Relaxed structures: TiSe2

In a sheet of TiSe2, every Ti atom was replaced by Ge, Zr or Sn. Each began in the structure of TiSe2, and the atoms and the in-plane lattice relaxed within its symmetry.

A sheet of TiSe2, relaxed in LDA (SIESTA):
3
Lattice="3.4681 0 0 -1.7341 3.0035 0 0 0 16.1089" pbc="T T F"
Se 1.734 1.001 6.503
Ti 0 0 8.054
Se 0 2.002 9.606

A sheet of GeSe2, relaxed in LDA (SIESTA):
3
Lattice="3.5753 0 0 -1.7877 3.0963 0 0 0 16.0463" pbc="T T F"
Se 1.788 1.032 6.496
Ge 0 0 8.023
Se 0 2.064 9.55

A sheet of ZrSe2, relaxed in LDA (SIESTA):
3
Lattice="3.7267 0 0 -1.8634 3.2274 0 0 0 16.2803" pbc="T T F"
Se 1.863 1.076 6.566
Zr 0 0 8.14
Se 0 2.152 9.714

A sheet of SnSe2, relaxed in LDA (SIESTA):
3
Lattice="3.8051 0 0 -1.9025 3.2953 0 0 0 16.2433" pbc="T T F"
Se 1.903 1.098 6.524
Sn 0 0 8.122
Se 0 2.197 9.719

A sheet of GeSe2, held on the lattice of TiSe2, relaxed in PBEsol (GPAW):
3
Lattice="3.4604 0 0 -1.7302 2.9968 0 0 0 16.1089" pbc="T T F"
Se 1.73 0.999 6.514
Ge 0 0 8.054
Se 0 1.998 9.595

A sheet of GeSe2, held on the lattice of TiSe2, relaxed in PBE (VASP):
3
Lattice="3.5389 0 0 -1.7694 3.0648 0 0 0 16.1089" pbc="T T F"
Se 1.769 1.022 6.511
Ge 0 0 8.054
Se 0 2.043 9.598

A sheet of GeSe2, held on the lattice of TiSe2, relaxed in r2SCAN (GPAW):
3
Lattice="3.5551 0 0 -1.7775 3.0788 0 0 0 16.1089" pbc="T T F"
Se 1.778 1.026 6.556
Ge 0 0 8.054
Se 0 2.053 9.553

A sheet of GeSe2, held on the lattice of TiSe2, relaxed in LDA (SIESTA):
3
Lattice="3.4682 0 0 -1.7341 3.0035 0 0 0 16.1089" pbc="T T F"
Se 1.734 1.001 6.497
Ge 0 0 8.054
Se 0 2.002 9.612
